Relaxed structures: Sr2AgCu3As4

In Sr2AgCu3As4, one Cu atom in 9 (4-fold site) was replaced by Li or Au. All runs used one cell of 30 atoms, in which the atoms and the lattice relaxed.

Sr2AgCu3As4 (C222), relaxed in r2SCAN:
{"group": "C222", "cell": {"a": 6.138, "b": 6.17, "c": 10.276}, "sites": [["Ag", "2b", 0, 0.5, 0], ["As", "2c", 0, 0.5, 0.5], ["As", "2d", 0, 0, 0.5], ["As", "4k", 0.25, 0.25, 0.1434], ["Cu", "2a", 0, 0, 0], ["Cu", "4k", 0.25, 0.25, 0.38], ["Sr", "4k", 0.25, 0.25, 0.7484]]}

Sr2AgCu3As4 (C222), relaxed in PBEsol:
{"group": "C222", "cell": {"a": 6.069, "b": 6.099, "c": 10.192}, "sites": [["Ag", "2b", 0, 0.5, 0], ["As", "2c", 0, 0.5, 0.5], ["As", "2d", 0, 0, 0.5], ["As", "4k", 0.25, 0.25, 0.1422], ["Cu", "2a", 0, 0, 0], ["Cu", "4k", 0.25, 0.25, 0.378], ["Sr", "4k", 0.25, 0.25, 0.7488]]}

Sr2AgCu3As4 (C222), relaxed in r2SCAN+D3(BJ):
{"group": "C222", "cell": {"a": 6.086, "b": 6.122, "c": 10.211}, "sites": [["Ag", "2b", 0, 0.5, 0], ["As", "2c", 0, 0.5, 0.5], ["As", "2d", 0, 0, 0.5], ["As", "4k", 0.25, 0.25, 0.1435], ["Cu", "2a", 0, 0, 0], ["Cu", "4k", 0.25, 0.25, 0.3793], ["Sr", "4k", 0.25, 0.25, 0.7484]]}

Sr2AgCu3As4 (C222), relaxed in HSE06:
{"group": "C222", "cell": {"a": 6.081, "b": 6.103, "c": 10.573}, "sites": [["Ag", "2b", 0, 0.5, 0], ["As", "2c", 0, 0.5, 0.5], ["As", "2d", 0, 0, 0.5], ["As", "4k", 0.25, 0.25, 0.1437], ["Cu", "2a", 0, 0, 0], ["Cu", "4k", 0.25, 0.25, 0.3735], ["Sr", "4k", 0.25, 0.25, 0.7503]]}

Sr2AgCu3As4 (C222), relaxed in HISS:
{"group": "C222", "cell": {"a": 6.061, "b": 6.079, "c": 10.575}, "sites": [["Ag", "2b", 0, 0.5, 0], ["As", "2c", 0, 0.5, 0.5], ["As", "2d", 0, 0, 0.5], ["As", "4k", 0.25, 0.25, 0.1439], ["Cu", "2a", 0, 0, 0], ["Cu", "4k", 0.25, 0.25, 0.3727], ["Sr", "4k", 0.25, 0.25, 0.7506]]}

Li substituting for Cu (4-fold site) in Sr2AgCu3As4 (C222), 1 in 9, relaxed in r2SCAN:
{"group": "C222", "cell": {"a": 6.145, "b": 18.525, "c": 10.327}, "sites": [["Ag", "2b", 0, 0.5, 0], ["Ag", "4g", 0, 0.1641, 0], ["As", "2c", 0, 0.5, 0.5], ["As", "2d", 0, 0, 0.5], ["As", "4h", 0, 0.1673, 0.5], ["As", "4h", 0, 0.332, 0.5], ["As", "4k", 0.25, 0.25, 0.8587], ["As", "8l", 0.2418, 0.4143, 0.1468], ["Cu", "4g", 0, 0.3327, 0], ["Cu", "4k", 0.25, 0.25, 0.6228], ["Cu", "8l", 0.2483, 0.4159, 0.3819], ["Li", "2a", 0, 0, 0], ["Sr", "4k", 0.25, 0.25, 0.2505], ["Sr", "8l", 0.2496, 0.4163, 0.7458]]}

Li substituting for Cu (4-fold site) in Sr2AgCu3As4 (C222), 1 in 9, relaxed in PBEsol:
{"group": "C222", "cell": {"a": 6.076, "b": 18.318, "c": 10.24}, "sites": [["Ag", "2b", 0, 0.5, 0], ["Ag", "4g", 0, 0.1641, 0], ["As", "2c", 0, 0.5, 0.5], ["As", "2d", 0, 0, 0.5], ["As", "4h", 0, 0.1673, 0.5], ["As", "4h", 0, 0.3321, 0.5], ["As", "4k", 0.25, 0.25, 0.86], ["As", "8l", 0.2411, 0.4142, 0.1456], ["Cu", "4g", 0, 0.3325, 0], ["Cu", "4k", 0.25, 0.25, 0.6246], ["Cu", "8l", 0.2484, 0.4159, 0.38], ["Li", "2a", 0, 0, 0], ["Sr", "4k", 0.25, 0.25, 0.2502], ["Sr", "8l", 0.2498, 0.4163, 0.7461]]}

Li substituting for Cu (4-fold site) in Sr2AgCu3As4 (C222), 1 in 9, relaxed in r2SCAN+D3(BJ):
{"group": "C222", "cell": {"a": 6.091, "b": 18.382, "c": 10.261}, "sites": [["Ag", "2b", 0, 0.5, 0], ["Ag", "4g", 0, 0.164, 0], ["As", "2c", 0, 0.5, 0.5], ["As", "2d", 0, 0, 0.5], ["As", "4h", 0, 0.1674, 0.5], ["As", "4h", 0, 0.3321, 0.5], ["As", "4k", 0.25, 0.25, 0.8587], ["As", "8l", 0.2422, 0.4144, 0.1467], ["Cu", "4g", 0, 0.3327, 0], ["Cu", "4k", 0.25, 0.25, 0.6235], ["Cu", "8l", 0.2484, 0.4159, 0.3811], ["Li", "2a", 0, 0, 0], ["Sr", "4k", 0.25, 0.25, 0.2507], ["Sr", "8l", 0.2499, 0.4164, 0.746]]}

Li substituting for Cu (4-fold site) in Sr2AgCu3As4 (C222), 1 in 9, relaxed in HSE06:
{"group": "C222", "cell": {"a": 6.087, "b": 18.309, "c": 10.623}, "sites": [["Ag", "2b", 0, 0.5, 0], ["Ag", "4g", 0, 0.1645, 0], ["As", "2c", 0, 0.5, 0.5], ["As", "2d", 0, 0, 0.5], ["As", "4h", 0, 0.1679, 0.5], ["As", "4h", 0, 0.3316, 0.5], ["As", "4k", 0.25, 0.25, 0.8583], ["As", "8l", 0.2444, 0.415, 0.1468], ["Cu", "4g", 0, 0.3335, 0], ["Cu", "4k", 0.25, 0.25, 0.6295], ["Cu", "8l", 0.2483, 0.4157, 0.3755], ["Li", "2a", 0, 0, 0], ["Sr", "4k", 0.25, 0.25, 0.2483], ["Sr", "8l", 0.2497, 0.4165, 0.7477]]}

Li substituting for Cu (4-fold site) in Sr2AgCu3As4 (C222), 1 in 9, relaxed in HISS:
{"group": "C222", "cell": {"a": 6.066, "b": 18.237, "c": 10.632}, "sites": [["Ag", "2b", 0, 0.5, 0], ["Ag", "4g", 0, 0.1646, 0], ["As", "2c", 0, 0.5, 0.5], ["As", "2d", 0, 0, 0.5], ["As", "4h", 0, 0.1682, 0.5], ["As", "4h", 0, 0.3312, 0.5], ["As", "4k", 0.25, 0.25, 0.858], ["As", "8l", 0.2448, 0.4151, 0.1472], ["Cu", "4g", 0, 0.3336, 0], ["Cu", "4k", 0.25, 0.25, 0.6306], ["Cu", "8l", 0.2482, 0.4156, 0.3749], ["Li", "2a", 0, 0, 0], ["Sr", "4k", 0.25, 0.25, 0.2478], ["Sr", "8l", 0.2497, 0.4166, 0.7479]]}

Au substituting for Cu (4-fold site) in Sr2AgCu3As4 (C222), 1 in 9, relaxed in r2SCAN:
{"group": "C222", "cell": {"a": 6.167, "b": 18.616, "c": 10.289}, "sites": [["Ag", "2b", 0, 0.5, 0], ["Ag", "4g", 0, 0.168, 0], ["As", "2c", 0, 0.5, 0.5], ["As", "2d", 0, 0, 0.5], ["As", "4h", 0, 0.1667, 0.5], ["As", "4h", 0, 0.3326, 0.5], ["As", "4k", 0.25, 0.25, 0.8557], ["As", "8l", 0.237, 0.4122, 0.1468], ["Au", "2a", 0, 0, 0], ["Cu", "4g", 0, 0.331, 0], ["Cu", "4k", 0.25, 0.25, 0.6196], ["Cu", "8l", 0.2479, 0.4163, 0.3823], ["Sr", "4k", 0.25, 0.25, 0.2541], ["Sr", "8l", 0.2457, 0.0829, 0.7475]]}

Au substituting for Cu (4-fold site) in Sr2AgCu3As4 (C222), 1 in 9, relaxed in PBEsol:
{"group": "C222", "cell": {"a": 6.098, "b": 18.411, "c": 10.2}, "sites": [["Ag", "2b", 0, 0.5, 0], ["Ag", "4g", 0, 0.1679, 0], ["As", "2c", 0, 0.5, 0.5], ["As", "2d", 0, 0, 0.5], ["As", "4h", 0, 0.1667, 0.5], ["As", "4h", 0, 0.3327, 0.5], ["As", "4k", 0.25, 0.25, 0.8569], ["As", "8l", 0.237, 0.4122, 0.1454], ["Au", "2a", 0, 0, 0], ["Cu", "4g", 0, 0.3308, 0], ["Cu", "4k", 0.25, 0.25, 0.6214], ["Cu", "8l", 0.2484, 0.4164, 0.3804], ["Sr", "4k", 0.25, 0.25, 0.2536], ["Sr", "8l", 0.2461, 0.083, 0.7476]]}

Au substituting for Cu (4-fold site) in Sr2AgCu3As4 (C222), 1 in 9, relaxed in r2SCAN+D3(BJ):
{"group": "C222", "cell": {"a": 6.113, "b": 18.472, "c": 10.227}, "sites": [["Ag", "2b", 0, 0.5, 0], ["Ag", "4g", 0, 0.168, 0], ["As", "2c", 0, 0.5, 0.5], ["As", "2d", 0, 0, 0.5], ["As", "4h", 0, 0.1667, 0.5], ["As", "4h", 0, 0.3326, 0.5], ["As", "4k", 0.25, 0.25, 0.8556], ["As", "8l", 0.2371, 0.4122, 0.1469], ["Au", "2a", 0, 0, 0], ["Cu", "4g", 0, 0.3309, 0], ["Cu", "4k", 0.25, 0.25, 0.6203], ["Cu", "8l", 0.2481, 0.4164, 0.3817], ["Sr", "4k", 0.25, 0.25, 0.2541], ["Sr", "8l", 0.2457, 0.0829, 0.7473]]}

Au substituting for Cu (4-fold site) in Sr2AgCu3As4 (C222), 1 in 9, relaxed in HSE06:
{"group": "C222", "cell": {"a": 6.106, "b": 18.397, "c": 10.586}, "sites": [["Ag", "2b", 0, 0.5, 0], ["Ag", "4g", 0, 0.1684, 0], ["As", "2c", 0, 0.5, 0.5], ["As", "2d", 0, 0, 0.5], ["As", "4h", 0, 0.1667, 0.5], ["As", "4h", 0, 0.3329, 0.5], ["As", "4k", 0.25, 0.25, 0.8552], ["As", "8l", 0.2402, 0.4133, 0.1464], ["Au", "2a", 0, 0, 0], ["Cu", "4g", 0, 0.3318, 0], ["Cu", "4k", 0.25, 0.25, 0.6257], ["Cu", "8l", 0.2487, 0.4166, 0.3755], ["Sr", "4k", 0.25, 0.25, 0.2519], ["Sr", "8l", 0.2466, 0.0831, 0.7493]]}

Au substituting for Cu (4-fold site) in Sr2AgCu3As4 (C222), 1 in 9, relaxed in HISS:
{"group": "C222", "cell": {"a": 6.089, "b": 18.327, "c": 10.585}, "sites": [["Ag", "2b", 0, 0.5, 0], ["Ag", "4g", 0, 0.1685, 0], ["As", "2c", 0, 0.5, 0.5], ["As", "2d", 0, 0, 0.5], ["As", "4h", 0, 0.1667, 0.5], ["As", "4h", 0, 0.333, 0.5], ["As", "4k", 0.25, 0.25, 0.8549], ["As", "8l", 0.2409, 0.4135, 0.1464], ["Au", "2a", 0, 0, 0], ["Cu", "4g", 0, 0.3319, 0], ["Cu", "4k", 0.25, 0.25, 0.6263], ["Cu", "8l", 0.2489, 0.4166, 0.3746], ["Sr", "4k", 0.25, 0.25, 0.2518], ["Sr", "8l", 0.2468, 0.0832, 0.7494]]}
